Relaxed structures: TiCu2Ga5

Biaxial strain was applied to TiCu2Ga5 in the (001) plane. Positive strain is tensile. The atoms and the rest of the lattice relaxed, so that the only stress is the imposed one.

TiCu2Ga5 (I4/mmm), relaxed in PBEsol (GPAW):
{"group": "I4/mmm", "cell": {"a": 3.838, "c": 15.562}, "sites": [["Cu", "4e", 0, 0, 0.2529], ["Ga", "2b", 0, 0, 0.5], ["Ga", "8g", 0, 0.5, 0.1352], ["Ti", "2a", 0, 0, 0]]}

TiCu2Ga5 (I4/mmm), -1% biaxial strain in the (001) plane, relaxed in r2SCAN (VASP):
{"group": "I4/mmm", "cell": {"a": 3.796, "c": 15.783}, "sites": [["Cu", "4e", 0, 0, 0.2541], ["Ga", "2b", 0, 0, 0.5], ["Ga", "8g", 0, 0.5, 0.1348], ["Ti", "2a", 0, 0, 0]]}

TiCu2Ga5 (I4/mmm), -1% biaxial strain in the (001) plane, relaxed in PBEsol (GPAW):
{"group": "I4/mmm", "cell": {"a": 3.8, "c": 15.735}, "sites": [["Cu", "4e", 0, 0, 0.2538], ["Ga", "2b", 0, 0, 0.5], ["Ga", "8g", 0, 0.5, 0.1346], ["Ti", "2a", 0, 0, 0]]}

TiCu2Ga5 (I4/mmm), -0.5% biaxial strain in the (001) plane, relaxed in r2SCAN (VASP):
{"group": "I4/mmm", "cell": {"a": 3.815, "c": 15.704}, "sites": [["Cu", "4e", 0, 0, 0.2537], ["Ga", "2b", 0, 0, 0.5], ["Ga", "8g", 0, 0.5, 0.1352], ["Ti", "2a", 0, 0, 0]]}

TiCu2Ga5 (I4/mmm), -0.5% biaxial strain in the (001) plane, relaxed in PBEsol (GPAW):
{"group": "I4/mmm", "cell": {"a": 3.819, "c": 15.651}, "sites": [["Cu", "4e", 0, 0, 0.2534], ["Ga", "2b", 0, 0, 0.5], ["Ga", "8g", 0, 0.5, 0.1349], ["Ti", "2a", 0, 0, 0]]}

TiCu2Ga5 (I4/mmm), +0.5% biaxial strain in the (001) plane, relaxed in r2SCAN (VASP):
{"group": "I4/mmm", "cell": {"a": 3.853, "c": 15.526}, "sites": [["Cu", "4e", 0, 0, 0.2526], ["Ga", "2b", 0, 0, 0.5], ["Ga", "8g", 0, 0.5, 0.1359], ["Ti", "2a", 0, 0, 0]]}

TiCu2Ga5 (I4/mmm), +0.5% biaxial strain in the (001) plane, relaxed in PBEsol (GPAW):
{"group": "I4/mmm", "cell": {"a": 3.857, "c": 15.467}, "sites": [["Cu", "4e", 0, 0, 0.2523], ["Ga", "2b", 0, 0, 0.5], ["Ga", "8g", 0, 0.5, 0.1356], ["Ti", "2a", 0, 0, 0]]}

TiCu2Ga5 (I4/mmm), +1% biaxial strain in the (001) plane, relaxed in r2SCAN (VASP):
{"group": "I4/mmm", "cell": {"a": 3.873, "c": 15.435}, "sites": [["Cu", "4e", 0, 0, 0.2521], ["Ga", "2b", 0, 0, 0.5], ["Ga", "8g", 0, 0.5, 0.1361], ["Ti", "2a", 0, 0, 0]]}

TiCu2Ga5 (I4/mmm), +1% biaxial strain in the (001) plane, relaxed in PBEsol (GPAW):
{"group": "I4/mmm", "cell": {"a": 3.876, "c": 15.368}, "sites": [["Cu", "4e", 0, 0, 0.2518], ["Ga", "2b", 0, 0, 0.5], ["Ga", "8g", 0, 0.5, 0.1359], ["Ti", "2a", 0, 0, 0]]}

TiCu2Ga5 (I4/mmm), +1% biaxial strain in the (001) plane, other dimensions held, relaxed in r2SCAN (VASP):
{"group": "I4/mmm", "cell": {"a": 3.873, "c": 15.615}, "sites": [["Cu", "4e", 0, 0, 0.2529], ["Ga", "2b", 0, 0, 0.5], ["Ga", "8g", 0, 0.5, 0.136], ["Ti", "2a", 0, 0, 0]]}

TiCu2Ga5 (I4/mmm), +1% biaxial strain in the (001) plane, other dimensions held, relaxed in PBEsol (GPAW):
{"group": "I4/mmm", "cell": {"a": 3.876, "c": 15.562}, "sites": [["Cu", "4e", 0, 0, 0.2525], ["Ga", "2b", 0, 0, 0.5], ["Ga", "8g", 0, 0.5, 0.1357], ["Ti", "2a", 0, 0, 0]]}
